Computed properties of Pd4TeS (P-3m1)

Pd4TeS was modelled from Pt2Te (P63/mmc) by replacing Pt by Pd, then making a 2 + 2 superlattice of Te and S (0001) planes.

We optimised the atoms and lattice with plane-wave r2SCAN, keeping the symmetry. For comparison we relaxed it with PBEsol and the machine-learned potential PET-MAD-S 1.6.

Computing times, on virtual CPUs of a shared AMD EPYC server
Method | k-points | One run
r2SCAN | 11×11×2 | 94 s on 1 CPU
PBEsol | 11×11×2 | 54 s on 1 CPU
r2SCAN+rVV10 | 11×11×2 | 62 s on 1 CPU
PET-MAD-S 1.6 | n/a | under 1 s on 1 CPU
One run is the wall time to compute the 12-atom cell from scratch, at fixed geometry with those k-points, plus any analysis of its bands, orbitals and charges, which differs between methods.

A machine-learned potential finds that this structure, once disturbed, distorts and gains at least 56 meV per atom. r2SCAN: This metal's shear constants change too much with the k-mesh or smearing to give. The formation energy's elemental references include the S8 molecule. The density of states is a broadened average over interpolated bands, and can be 20% or more from the value at the Fermi level itself. The k-mesh alone can make changes of about 3% in the density of states, so its trend here is hardly resolved.

Trigonal, P-3m1 (No. 164), with a = 3.716 Å, c = 17.892 Å
S 2c (0, 0, 0.1142)
Te 2c (0, 0, 0.3662)
Pd 2d (1/3, 2/3, 0.1934), 2d (2/3, 1/3, 0.2805), 2d (1/3, 2/3, 0.0430), 2d (2/3, 1/3, 0.4549)

At 0 K, PBEsol finds no imaginary vibration at the zone centre, though PET-MAD-S 1.6 finds it unstable, with imaginary vibration in a supercell of 48 atoms (down to 45i cm⁻¹).

Property | Method and value
Formation energy (eV/atom) | r2SCAN gives −0.175, PBEsol gives −0.160, PET-MAD-S 1.6 gives −0.147
Volume per atom (Å³) | r2SCAN gives 17.83, PBEsol gives 17.27, PET-MAD-S 1.6 gives 17.83
Bulk modulus (GPa) | r2SCAN gives 128, PBEsol gives 140, PET-MAD-S 1.6 gives 129
Density of states within 0.4 eV of E_F (states/eV per atom) | r2SCAN gives 0.51, PBEsol gives 0.53

It has no band gap in r2SCAN.